Relaxed structures from a DFT study of P on O's site in SrTiO3 (Pm-3m)

They can include metastable forms and reference structures, such as a clean host or a free molecule. Learned potentials proposed many of the starting structures, and made any amorphous part.

A periodic cell (O35PSr12Ti12, charge -1), relaxed in r2SCAN:
60
Lattice="3.9067 7.8133 3.9067 3.9067 3.9067 -7.8133 -3.9067 7.8133 -3.9067" pbc="T T T"
O 1.908 11.701 -9.736
O 1.976 9.729 -7.814
Sr 0.007 11.696 -7.838
Sr 3.936 11.703 -7.781
O 2.144 13.743 -7.799
Sr 3.951 15.678 -7.732
O 0.014 10.008 -5.97
O 0.013 13.514 -6.003
Ti 1.723 5.875 -5.863
P 3.912 6.103 -5.891
O -1.777 7.837 -5.894
O 3.927 9.52 -5.869
Ti 1.914 9.718 -5.866
O 2.14 11.728 -5.893
Ti 1.986 13.671 -5.915
O 3.908 13.851 -5.87
O 1.545 7.85 -5.837
Ti -1.929 9.779 -5.818
O 5.68 11.72 -5.832
Ti 5.842 13.684 -5.806
O 1.807 15.645 -5.805
O 3.884 17.508 -5.809
Sr 0.045 11.768 -4.018
O 1.734 5.83 -3.889
Sr -0.026 7.796 -3.867
O 5.88 9.723 -3.91
O -1.669 9.761 -3.933
O 1.946 9.805 -3.922
Sr 3.876 11.715 -3.936
Sr 7.786 11.683 -3.899
O 1.894 13.651 -3.923
O 5.637 13.709 -3.923
Sr 3.846 15.662 -3.941
Sr 3.937 7.95 -3.759
O -1.831 3.911 -1.997
Ti -1.936 5.933 -1.952
Ti 1.976 5.888 -2.006
O 2.184 7.791 -1.964
Ti -1.706 9.851 -1.957
O 3.892 9.934 -1.99
O 5.865 11.704 -1.995
O -1.49 11.76 -1.985
O 3.738 13.426 -1.954
Ti 1.875 13.686 -1.977
O -0.013 13.956 -1.962
O 1.816 3.916 -1.941
O -0.002 6.005 -1.91
O 0.147 9.435 -1.896
Ti 1.98 9.801 -1.921
Ti 5.855 9.808 -1.929
O 1.683 11.712 -1.925
O 0.01 1.828 -1.791
Sr -0.006 4.059 -0.178
O 1.989 5.878 -0.009
Sr 3.91 7.848 0.023
O 2.041 9.743 0.019
O 5.779 9.806 0.007
Sr 3.881 11.711 0.022
O 1.898 13.712 0.007
Ti 1.961 5.837 1.941

A periodic cell (O35PSr12Ti12, charge +1), relaxed in r2SCAN:
60
Lattice="3.9067 7.8133 3.9067 3.9067 3.9067 -7.8133 -3.9067 7.8133 -3.9067" pbc="T T T"
O -0.028 9.921 -9.612
O 2.065 9.769 -7.823
Sr 3.914 11.707 -7.786
O 1.921 13.699 -7.788
Sr 3.924 15.624 -7.779
Sr 0.112 11.604 -7.644
Ti 1.543 5.848 -6.073
O 3.903 13.672 -6.079
O 1.658 7.821 -5.951
O -1.948 7.849 -5.852
Ti 1.954 9.684 -5.867
O -0.037 9.839 -5.855
O 2.007 11.709 -5.856
O 5.808 11.701 -5.854
O 5.825 15.627 -5.88
O 3.912 9.6 -5.778
Ti 5.885 9.717 -5.812
Ti -1.976 9.771 -5.802
Ti 1.998 13.674 -5.824
O 1.988 15.643 -5.825
P 3.754 5.875 -5.696
O 0.034 13.652 -5.689
O -0.146 5.867 -5.344
O 2.703 5.858 -4.352
Sr 3.847 11.597 -4.011
O 5.443 13.674 -3.981
Sr 3.848 15.756 -3.991
Sr 0 7.895 -3.88
O 5.985 9.745 -3.915
O 1.912 9.763 -3.92
Sr 0.059 11.705 -3.9
O 2.197 13.672 -3.872
O -1.968 9.81 -3.839
Sr 4.025 7.922 -3.742
O 0.056 5.805 -2.219
O 0.01 13.77 -2.153
O 1.984 7.75 -2.082
O 1.95 3.938 -2.036
Ti -1.913 5.915 -2.013
O 3.91 9.712 -2.021
Ti 2.016 9.764 -1.962
O 1.942 11.718 -1.958
O 5.565 11.712 -2.041
O -1.691 11.761 -1.96
O -1.744 7.785 -1.948
Ti -1.771 9.778 -1.878
Ti 5.885 9.842 -1.899
Ti 1.91 13.676 -1.942
O -0.046 1.958 -1.791
Ti 1.991 5.859 -1.84
O 0.109 9.722 -1.839
Sr -0.037 3.977 -0.084
O 1.792 5.867 -0.04
Sr 3.944 7.842 0.014
O 2.1 9.705 -0.018
O 5.749 9.784 0.028
Sr 3.872 11.641 0.038
O 1.648 13.683 0.025
Ti 1.912 9.756 1.902
Sr 3.872 7.755 3.844

A periodic cell (O35PSr12Ti12, charge +3), relaxed in r2SCAN:
60
Lattice="3.9067 7.8133 3.9067 3.9067 3.9067 -7.8133 -3.9067 7.8133 -3.9067" pbc="T T T"
Ti 1.908 9.749 -9.76
O 1.395 11.989 -9.742
Sr -0.036 7.832 -7.788
O -1.907 9.763 -7.753
O 1.904 9.847 -7.828
Sr 3.934 11.681 -7.772
O 2.232 13.733 -7.721
Sr -0.07 11.602 -7.628
Sr 4.001 15.732 -7.644
P 4.382 5.463 -6.263
Ti 1.805 5.818 -5.928
O 1.97 7.759 -5.884
O 3.939 9.613 -5.938
Ti -2.05 9.748 -5.927
O 5.73 11.726 -5.875
O 0.045 13.541 -5.891
Ti 5.809 13.66 -5.876
O 1.988 3.889 -5.836
O -1.889 7.84 -5.784
Ti 1.929 9.771 -5.806
O 2.077 11.703 -5.84
Ti 1.968 13.701 -5.775
O 1.851 15.629 -5.814
O 3.883 17.489 -5.84
O -0.015 9.814 -5.675
O 3.928 13.81 -5.75
Sr 0.029 7.734 -4.009
Sr 0.04 11.792 -3.961
O 2.043 5.832 -3.948
O -2.013 5.937 -3.89
Sr 3.914 7.849 -3.874
O 2.131 9.77 -3.916
O 5.814 9.763 -3.9
Sr 3.881 11.712 -3.921
O 1.97 13.671 -3.874
O 5.851 13.686 -3.924
O -2.481 9.807 -3.621
O 0.138 9.404 -2.221
O 0.002 13.802 -2.057
O -1.861 3.979 -1.976
Ti 1.974 5.9 -2.014
O -0.039 6.081 -1.981
O 2.172 7.779 -1.951
Ti 5.855 9.785 -1.999
O 1.847 3.891 -1.89
Ti 2.021 9.766 -1.948
O 3.919 9.861 -1.854
O 1.813 11.71 -1.918
O -1.598 11.812 -1.886
O 3.878 13.587 -1.94
Ti 1.872 13.657 -1.948
Ti -1.462 10.046 -1.671
Sr -0.092 4.076 -0.145
O 1.945 5.852 -0.025
Sr 3.904 7.823 -0.043
O 1.831 9.77 -0.011
Sr 3.894 11.72 0.002
Ti 1.888 5.885 1.861
O 3.862 9.687 1.874
Sr 3.739 7.588 3.621

A periodic cell (O35PSr12Ti12, atomic moments summing to 0.6 μB), relaxed in r2SCAN:
60
Lattice="3.9067 7.8133 3.9067 3.9067 3.9067 -7.8133 -3.9067 7.8133 -3.9067" pbc="T T T"
O 1.948 7.808 -9.742
O -0.034 9.865 -9.6
O 2.067 9.768 -7.807
Sr 0.03 11.708 -7.783
O 1.849 13.725 -7.811
P 3.893 5.946 -6.05
O 3.92 13.703 -6.076
O -0.014 9.898 -6.019
Ti 1.643 5.821 -5.938
O 1.644 7.838 -5.861
Ti 1.898 9.69 -5.888
O 2.041 11.725 -5.868
Ti 1.993 13.66 -5.918
O -1.902 7.839 -5.844
O 3.917 9.583 -5.758
Ti -1.965 9.768 -5.844
O 5.79 11.703 -5.81
O 1.952 15.637 -5.809
O 0.034 13.627 -5.736
O -0.155 5.827 -5.488
Sr 3.864 11.625 -3.989
Sr 0.045 11.757 -3.988
Sr 3.856 15.702 -3.967
Sr -0.016 3.886 -3.869
O 2.092 5.849 -3.914
Sr 0.012 7.801 -3.885
O 5.984 9.723 -3.901
O -1.628 9.768 -3.872
O 1.823 9.781 -3.899
O 2.152 13.658 -3.888
O 5.471 13.664 -3.891
Sr 3.932 7.855 -3.823
O 0.012 5.841 -2.107
O 3.902 9.74 -2.097
O 0.015 13.81 -2.121
Ti -1.951 5.929 -1.996
Ti 1.987 5.868 -2.028
O 2.028 7.787 -1.966
Ti -1.667 9.805 -1.972
Ti 2.016 9.776 -1.956
Ti 5.858 9.794 -1.954
O -1.595 11.746 -1.962
O 5.639 11.695 -1.969
Ti 1.898 13.672 -2
O 1.916 3.913 -1.926
O -1.794 7.79 -1.913
O 1.888 11.712 -1.935
O -0.005 1.936 -1.662
O 0.157 9.649 -1.628
Sr -0.011 4.087 -0.173
Sr -0.048 15.499 -0.114
O 1.841 5.878 -0.002
Sr 0.031 7.761 0.029
Sr 3.915 7.805 -0.039
O 2.224 9.745 0.045
O 5.68 9.778 0.035
Sr 0.033 11.732 0.034
O 1.705 13.676 0.039
Ti 1.945 5.81 1.913
Ti 1.941 9.77 1.936

A periodic cell (O35PSr12Ti12, charge +2, atomic moments summing to 0.6 μB), relaxed in r2SCAN:
60
Lattice="3.9067 7.8133 3.9067 3.9067 3.9067 -7.8133 -3.9067 7.8133 -3.9067" pbc="T T T"
O -0.023 9.893 -9.612
O 2.063 9.774 -7.822
Sr 3.913 11.694 -7.78
O 1.918 13.696 -7.792
Sr 3.926 15.637 -7.771
Sr 0.125 11.577 -7.613
Ti 1.505 5.848 -6.111
O 3.9 13.668 -6.09
O 1.731 7.79 -5.953
O -1.978 7.84 -5.855
Ti 1.963 9.686 -5.86
O -0.031 9.805 -5.859
O 5.819 11.693 -5.854
O 5.83 15.633 -5.883
O 3.912 9.626 -5.78
Ti 5.87 9.731 -5.805
Ti -1.98 9.767 -5.793
O 1.999 11.704 -5.848
Ti 2.003 13.672 -5.825
O 1.983 15.647 -5.819
P 3.726 5.877 -5.684
O 0.03 13.647 -5.7
O -0.152 5.868 -5.354
O 2.745 5.861 -4.383
Sr 3.841 11.597 -4.013
O 5.409 13.676 -4
Sr 3.84 15.759 -3.982
Sr -0.004 7.892 -3.883
O 5.983 9.744 -3.914
O 1.918 9.757 -3.918
Sr 0.057 11.704 -3.903
O 2.182 13.67 -3.871
O -1.946 9.817 -3.845
Sr 4.055 7.945 -3.715
O 0.037 5.851 -2.194
O 2.005 7.758 -2.088
O -0.01 13.718 -2.136
O 1.939 3.949 -2.049
Ti -1.922 5.902 -2.014
O -1.858 7.829 -1.953
Ti 2.042 9.766 -1.961
O 3.926 9.754 -2.022
O -1.801 11.719 -1.951
O 1.938 11.713 -1.956
O 5.65 11.744 -2.047
Ti -1.718 9.778 -1.87
Ti 5.904 9.84 -1.887
Ti 1.898 13.665 -1.947
O -0.051 1.964 -1.784
Ti 2.004 5.867 -1.825
O 0.113 9.713 -1.841
Sr -0.031 3.994 -0.112
O 1.802 5.864 -0.032
Sr 3.952 7.832 0.021
O 2.104 9.702 -0.02
O 5.755 9.792 0.027
Sr 3.876 11.647 0.046
O 1.657 13.686 0.025
Ti 1.912 9.757 1.888
Sr 3.879 7.747 3.821

A periodic cell (O35PSr12Ti12, charge +5), relaxed in r2SCAN:
60
Lattice="3.9067 7.8133 3.9067 3.9067 3.9067 -7.8133 -3.9067 7.8133 -3.9067" pbc="T T T"
Ti 1.905 9.709 -9.718
O 1.469 11.869 -9.48
O 2.004 5.941 -7.776
O 1.874 9.719 -7.777
Sr 3.918 11.72 -7.782
O 2.215 13.884 -7.768
Sr -0.044 11.614 -7.417
O 2.889 4.175 -6.075
P 4.188 5.04 -5.98
Ti -2.042 9.76 -6.032
Ti 1.77 5.977 -5.859
O -1.878 7.837 -5.885
O 3.898 9.672 -5.917
O 2.039 11.744 -5.908
O 5.733 11.734 -5.877
O 0.032 13.614 -5.894
Ti 5.814 13.684 -5.869
O 3.911 17.373 -5.857
Ti 1.923 9.789 -5.796
Ti 1.958 13.67 -5.787
O 3.935 13.818 -5.783
O 1.814 15.678 -5.794
O 1.926 7.783 -5.746
O -0.039 9.808 -5.644
Sr 3.888 11.724 -3.979
O 2.024 2.117 -3.927
O 1.922 5.691 -3.929
O -1.997 5.977 -3.904
Sr -0.022 7.778 -3.94
Sr 3.904 7.826 -3.89
O 2.101 9.846 -3.909
O 5.865 9.766 -3.926
Sr 0.059 11.818 -3.925
O 1.996 13.668 -3.913
Sr 3.883 15.631 -3.905
Sr -0.055 3.93 -3.845
O -2.884 9.496 -3.374
O 0.05 9.63 -2.188
O -1.881 11.745 -2.095
O -0.009 13.675 -2.102
O -1.821 3.946 -2.005
Ti 1.915 5.904 -1.985
O 2.123 7.835 -2.041
Ti 5.924 9.651 -2.046
Ti 2.096 9.8 -1.96
O 3.913 13.489 -1.967
Ti 1.895 13.634 -1.963
O -0.047 6.084 -1.944
O 4.002 10.042 -1.911
O 1.853 11.73 -1.904
O 1.871 3.87 -1.767
Ti -1.61 10.018 -1.736
Sr -0.064 3.984 -0.072
Sr 3.859 7.797 -0.078
O 1.922 5.956 -0.044
O 1.887 9.754 -0.031
Sr 0.146 11.794 0.07
Ti 1.853 5.89 1.837
O 3.895 9.677 1.852
Sr 3.811 7.595 3.379

A periodic cell (O35PSr12Ti12, charge +4, atomic moments summing to 0.7 μB), relaxed in r2SCAN:
60
Lattice="3.9067 7.8133 3.9067 3.9067 3.9067 -7.8133 -3.9067 7.8133 -3.9067" pbc="T T T"
Ti 1.919 9.717 -9.764
O 1.317 12.021 -9.704
O 2.061 5.858 -7.809
Sr -0.032 7.834 -7.798
O -1.879 9.762 -7.768
O 1.89 9.844 -7.831
Sr 3.951 11.674 -7.756
O 2.258 13.708 -7.755
Sr 4.008 15.713 -7.663
Sr -0.07 11.608 -7.594
P 4.294 5.418 -6.268
Ti -2.04 9.743 -5.958
Ti 1.783 5.847 -5.899
O 1.957 7.76 -5.875
O 3.935 9.624 -5.938
O 5.748 11.712 -5.88
O 0.045 13.565 -5.906
Ti 5.831 13.646 -5.877
O 3.898 17.473 -5.868
O 2.081 3.904 -5.848
O -1.889 7.835 -5.779
Ti 1.924 9.778 -5.809
O 2.067 11.704 -5.841
Ti 1.974 13.708 -5.779
O 1.868 15.626 -5.841
O -0.019 9.815 -5.666
O 3.952 13.792 -5.722
Sr 0.043 7.735 -4.011
Sr 0.053 11.809 -3.962
Sr -0.003 3.903 -3.899
O 2.003 5.832 -3.939
O -1.992 5.94 -3.895
Sr 3.909 7.862 -3.866
O 2.127 9.77 -3.911
O 5.822 9.759 -3.913
Sr 3.891 11.711 -3.935
O 1.96 13.68 -3.886
O -2.6 9.808 -3.575
O 0.117 9.459 -2.219
O 0.005 13.755 -2.058
O -1.847 3.966 -1.98
Ti 1.966 5.902 -2.002
O -0.044 6.089 -1.968
O 2.155 7.795 -1.95
Ti 5.897 9.787 -2.016
Ti 1.88 13.649 -1.956
O 3.884 13.571 -1.974
O 1.853 3.885 -1.885
Ti 2.068 9.779 -1.947
O 3.943 9.878 -1.863
O 1.835 11.71 -1.917
O -1.653 11.76 -1.912
Ti -1.478 10.003 -1.702
Sr -0.09 4.091 -0.14
Sr 3.915 7.815 -0.058
O 1.952 5.854 -0.027
O 1.836 9.771 -0.01
O 3.881 9.676 1.845
Ti 1.885 5.865 1.862
Sr 3.762 7.562 3.565

A periodic cell (O35PSr12Ti12, charge +3), relaxed in r2SCAN:
60
Lattice="3.9067 7.8133 3.9067 3.9067 3.9067 -7.8133 -3.9067 7.8133 -3.9067" pbc="T T T"
Ti 1.91 9.819 -9.75
O 2.053 15.575 -9.663
O 2.041 11.707 -9.616
O 1.82 9.719 -7.776
O -1.839 9.914 -7.832
Sr 0.078 11.632 -7.651
O 2.269 13.679 -7.706
P 3.941 5.75 -6.01
Ti -2.012 9.779 -6.027
O 0.01 13.577 -5.972
O 2.962 4.444 -5.937
Ti 1.66 6.031 -5.901
O 3.871 9.596 -5.95
Ti 5.781 9.685 -5.918
O 5.743 11.693 -5.865
O 3.88 17.493 -5.908
O -1.88 7.843 -5.839
O 1.588 7.85 -5.816
Ti 1.878 9.76 -5.786
O 2.028 11.713 -5.836
Ti 1.954 13.611 -5.785
Ti 5.801 13.666 -5.847
O 1.806 15.661 -5.831
O 3.877 13.772 -5.727
O -0.085 9.891 -5.607
O 1.845 5.828 -3.951
Sr 3.88 11.684 -3.971
Sr 3.862 15.654 -3.97
O -1.964 5.907 -3.912
Sr -0.083 7.774 -3.865
Sr 3.882 7.851 -3.85
O 2.166 9.763 -3.916
O 5.773 9.85 -3.868
Sr -0.032 11.772 -3.884
O 1.856 13.695 -3.894
O 5.779 13.73 -3.918
O -2.861 9.692 -3.388
O 0.094 9.677 -2.302
Ti 1.936 5.854 -2.008
O 2.092 7.806 -1.956
Ti 5.863 9.636 -2.009
O 3.802 13.359 -2.013
Ti 1.869 13.624 -1.953
O -0.047 13.691 -1.98
O 0 5.905 -1.926
Ti 2.013 9.786 -1.939
O 1.775 11.704 -1.928
O 1.846 3.87 -1.831
O 3.974 10.026 -1.841
Ti -1.631 9.745 -1.692
Sr -0.126 4.043 -0.154
O 1.979 5.847 -0.005
Sr 3.816 7.764 -0.008
O 1.803 9.736 -0.029
Sr 0.056 7.704 0.057
Sr 3.804 11.739 0.073
Sr 0.083 11.758 0.071
O 3.878 9.671 1.837
O 2.002 11.72 1.901
Sr 3.842 7.623 3.614

A periodic cell (O35PSr12Ti12, charge +3), relaxed in r2SCAN:
60
Lattice="3.9067 7.8133 3.9067 3.9067 3.9067 -7.8133 -3.9067 7.8133 -3.9067" pbc="T T T"
O 1.706 11.813 -9.72
O 1.976 13.787 -7.855
Sr -0.001 7.881 -7.843
O 1.88 9.699 -7.809
O -1.859 9.831 -7.82
Sr 0.001 11.701 -7.759
O 2.478 6.078 -7.509
P 3.342 6.618 -6.225
O 3.924 9.748 -5.956
O 1.988 11.715 -5.959
Ti -1.95 9.779 -5.851
Ti 1.978 9.833 -5.927
O 3.881 17.548 -5.948
O 0.057 9.671 -5.782
Ti 5.843 9.747 -5.833
Ti 1.978 13.697 -5.841
O 1.917 15.618 -5.779
O 2.195 7.673 -5.688
O 5.824 11.799 -5.688
O 3.917 13.728 -5.669
Ti 1.523 5.537 -5.625
Sr -0.012 11.732 -3.958
Sr 3.858 11.678 -3.986
O 1.723 13.589 -3.962
O -1.881 5.935 -3.938
Sr -0.025 7.838 -3.906
O -2.044 9.733 -3.9
O 5.782 9.696 -3.903
O 2.038 9.848 -3.915
O 1.622 5.667 -3.841
Sr 4.001 7.948 -3.721
O 3.76 13.739 -2.301
O 3.891 5.864 -2.137
O 2.016 7.835 -2.076
O 5.812 11.647 -2.053
O -1.925 3.943 -1.988
Ti -1.964 5.942 -2.009
O 0.004 9.646 -2.034
Ti -1.797 9.825 -1.971
Ti 2.002 9.823 -2.034
O -1.749 11.767 -2.013
Ti 1.846 13.713 -1.993
O 1.925 15.644 -2.028
O 2.016 3.908 -1.909
Ti 2.032 5.966 -1.94
O -0.064 6.086 -1.897
Ti 5.904 9.714 -1.915
O 3.884 9.785 -1.852
O 1.874 11.719 -1.882
O -0.031 13.79 -1.889
Sr 0.134 4.209 -0.404
Sr 0.007 15.584 -0.062
O 2.018 5.987 -0.026
Sr 0.009 7.847 -0.008
Sr 3.907 7.831 0.026
O 1.842 9.709 0.032
Sr 0.009 11.764 0.007
Sr 3.771 11.598 0.056
O 3.908 9.796 1.848
Ti 1.961 9.774 1.861

A periodic cell (O77PSr26Ti26, charge -1), relaxed in r2SCAN:
130
Lattice="11.72 3.9067 0 0 11.72 -3.9067 3.9067 0 11.72" pbc="T T T"
O 2.056 7.807 -1.965
O 5.769 7.803 -1.953
O 7.829 9.611 -1.957
O 3.941 9.832 -1.962
Ti 5.868 9.803 -1.954
Ti 9.747 9.808 -1.964
O 11.711 9.887 -1.953
O 6.072 11.683 -1.964
Ti 9.763 13.73 -1.952
O 7.807 13.772 -1.977
Ti 1.968 9.829 -1.946
O 1.975 11.681 -1.932
O 9.645 11.717 -1.928
O 11.723 13.606 -1.936
Sr 11.714 7.95 -0.164
Sr 3.95 3.953 -0.097
Sr 7.752 7.835 -0.06
O 2.237 1.961 -0.028
Sr 7.786 3.901 -0.034
O 1.945 5.87 0.001
O 5.825 5.858 -0.016
O 9.508 5.897 -0.034
Sr 3.902 7.836 -0.029
O 1.97 9.73 0.006
O 9.762 9.744 0.005
O 5.864 9.773 0.006
Sr 3.931 11.694 0.027
Sr 7.823 11.741 0.005
Sr 11.719 11.739 -0.018
O 9.752 13.682 0.004
O 2.393 3.945 1.941
O 9.735 3.877 1.926
Ti 5.785 5.875 1.945
Ti 9.519 5.91 1.941
P 11.723 6.026 1.937
O 3.887 6.144 1.95
O 2.082 11.723 1.93
O 9.954 11.716 1.936
O 11.732 13.829 1.931
O 4.057 1.614 1.985
Ti 2.208 2.034 1.954
Ti 5.894 1.983 1.958
O 5.607 3.892 1.961
O 7.644 5.583 1.965
Ti 1.952 5.844 1.95
O 1.749 7.809 1.981
O 6.05 7.834 1.953
O 9.341 7.85 1.968
O 11.716 9.503 1.955
O 3.906 9.613 1.962
Ti 1.956 9.746 1.96
Ti 9.738 9.732 1.957
Ti 5.879 9.763 1.964
O 7.797 10.025 1.961
O 5.69 11.729 1.97
O 7.83 13.534 2.006
Ti 9.779 13.647 1.965
O 2.188 2 3.943
O 5.911 1.953 3.928
Sr 7.796 3.884 3.933
Sr 11.723 3.864 3.927
O 5.813 5.882 3.923
O 9.52 5.865 3.936
Sr 3.897 7.833 3.926
O 13.667 9.741 3.91
O 5.869 9.768 3.909
O 9.769 9.782 3.908
Sr 3.9 11.738 3.922
Sr 7.81 11.732 3.931
Sr 11.715 11.728 3.921
O 9.843 13.656 3.894
O 13.667 13.699 3.903
Sr 3.956 3.936 3.989
Sr 7.758 7.832 3.974
Sr 11.725 7.926 4.06
O 11.72 5.765 5.755
Ti 9.747 5.852 5.822
Ti 13.703 5.855 5.838
O 3.91 9.871 5.839
O 13.785 11.725 5.827
Ti 9.761 13.687 5.85
Ti 5.855 1.936 5.893
O 3.937 2.103 5.931
O 5.989 3.915 5.866
O 9.647 3.914 5.868
O 3.895 5.755 5.88
Ti 5.871 5.866 5.87
O 7.776 5.992 5.94
O 5.743 7.823 5.867
O 9.868 7.826 5.863
O 13.563 7.827 5.912
O 7.813 9.676 5.873
Ti 5.85 9.774 5.868
Ti 9.765 9.775 5.874
Ti 13.692 9.782 5.876
O 11.72 9.89 5.867
O 5.958 11.722 5.866
O 9.673 11.723 5.866
O 11.737 13.575 5.873
Ti 13.661 13.683 5.858
O 5.849 1.95 7.834
Sr 3.911 3.911 7.82
Sr 7.814 3.914 7.8
Sr 11.726 3.925 7.796
O 13.688 5.817 7.816
O 5.809 5.861 7.819
O 9.765 5.867 7.789
Sr 3.912 7.828 7.825
Sr 7.822 7.828 7.823
Sr 11.729 7.812 7.814
O 5.847 9.765 7.812
O 9.78 9.761 7.811
O 13.666 9.818 7.814
Sr 3.903 11.667 7.787
Sr 7.844 11.705 7.805
Sr 11.73 11.742 7.811
O 13.707 13.633 7.808
O 7.853 2.057 9.656
O 9.875 3.907 9.742
O 7.805 5.763 9.723
Ti 5.867 5.905 9.742
Ti 9.778 5.887 9.722
O 11.697 5.956 9.68
O 13.79 7.813 9.717
Ti 5.881 1.969 9.801
O 5.768 3.91 9.762
O 13.585 3.905 9.793
Ti 13.662 5.879 9.784
O 3.914 1.863 9.901
O 9.766 1.969 11.703

A periodic cell (O77PSr26Ti26, charge +1), relaxed in r2SCAN:
130
Lattice="11.72 3.9067 0 0 11.72 -3.9067 3.9067 0 11.72" pbc="T T T"
O 1.888 7.807 -1.965
O 3.933 9.628 -2.021
Ti 5.853 9.79 -1.967
Ti 9.787 9.812 -1.97
O 5.8 11.691 -1.985
O 9.867 11.734 -1.96
O 7.819 13.529 -2.012
Ti 9.781 13.71 -1.963
Ti 1.984 9.815 -1.949
O 7.825 9.828 -1.886
O 2.212 11.675 -1.915
O 11.722 13.834 -1.908
Sr 7.757 3.77 -0.101
O 9.289 5.863 -0.09
Sr 11.719 7.916 -0.087
Sr 7.757 7.963 -0.086
Sr 3.922 3.915 -0.007
O 1.839 5.869 0.003
O 6.094 5.854 0.008
Sr 3.894 7.846 -0.004
O 2.004 9.727 0.012
O 5.797 9.78 -0.006
O 9.862 9.804 -0.011
Sr 3.95 11.704 0.042
Sr 7.842 11.73 0
Sr 11.737 11.719 0
O 9.726 13.679 -0.01
O 1.925 1.946 0.094
Ti 9.356 5.846 1.72
O 3.936 5.972 1.781
O 5.89 3.911 1.942
O 9.463 3.89 1.854
Ti 1.971 5.813 1.946
O 5.932 7.835 1.944
O 9.466 7.838 1.858
Ti 9.76 9.716 1.949
O 7.802 9.917 1.883
O 9.838 11.727 1.949
O 11.723 13.687 1.945
Ti 5.926 1.948 1.958
Ti 2.155 1.953 1.995
O 4.016 1.957 2.049
O 2.208 3.948 1.977
Ti 5.811 5.866 1.99
O 1.902 7.801 1.984
O 11.722 9.623 2.038
Ti 1.983 9.716 1.979
O 3.91 9.728 2.015
Ti 5.884 9.763 1.956
O 1.983 11.715 1.967
O 5.795 11.733 1.983
O 7.822 13.639 2.044
Ti 9.769 13.626 1.962
P 11.577 5.869 2.115
O 7.681 5.864 2.467
O 10.517 5.864 3.453
O 5.968 1.932 3.918
O 2.083 5.866 3.924
O 5.562 5.866 3.942
Sr 3.901 7.828 3.917
Sr 7.792 7.902 3.935
O 5.928 9.773 3.912
O 9.71 9.768 3.892
Sr 3.913 11.702 3.904
Sr 7.808 11.715 3.909
Sr 11.73 11.715 3.902
O 9.789 13.704 3.908
O 13.639 13.673 3.914
O 1.992 1.958 3.953
Sr 7.804 3.818 3.952
Sr 3.936 3.896 3.956
Sr 11.799 3.751 4.053
Sr 11.812 7.97 4.056
O 7.868 5.877 5.547
O 3.935 1.997 5.812
O 9.776 3.94 5.766
Ti 5.909 5.862 5.833
O 9.799 7.787 5.762
O 3.918 9.755 5.802
O 11.729 9.811 5.8
O 9.751 11.716 5.84
Ti 5.856 1.937 5.875
O 5.91 3.91 5.874
Ti 13.691 5.851 5.862
O 5.883 7.811 5.877
O 13.666 7.825 5.892
Ti 5.865 9.768 5.865
O 7.822 9.767 5.924
Ti 9.785 9.772 5.857
Ti 13.742 9.787 5.884
O 5.839 11.723 5.886
O 13.7 11.719 5.85
O 11.716 13.649 5.886
Ti 9.742 13.662 5.857
Ti 13.68 13.664 5.858
Ti 9.786 5.85 5.987
O 11.731 5.853 6.014
O 3.928 5.848 6.056
Sr 3.908 11.631 7.738
Sr 11.739 3.847 7.81
Sr 3.93 3.912 7.812
Sr 7.797 3.863 7.85
O 6.075 5.846 7.81
O 9.536 5.857 7.769
O 13.839 5.856 7.816
Sr 3.933 7.822 7.819
Sr 7.802 7.843 7.831
Sr 11.748 7.859 7.818
O 9.835 9.731 7.793
O 5.805 9.769 7.819
O 13.571 9.788 7.823
Sr 7.834 11.706 7.799
Sr 11.738 11.703 7.798
O 13.734 13.644 7.798
O 5.779 1.956 7.861
O 11.685 5.814 9.461
O 3.925 5.808 9.635
Ti 13.644 5.871 9.694
O 7.786 1.931 9.78
Ti 5.827 1.96 9.792
O 5.88 3.897 9.799
O 9.742 3.903 9.761
O 13.678 3.9 9.773
Ti 5.888 5.893 9.757
Ti 9.8 5.874 9.832
O 9.839 7.794 9.752
O 13.637 7.813 9.763
O 3.863 1.965 9.941
O 7.837 5.892 9.938
O 9.739 1.947 11.712
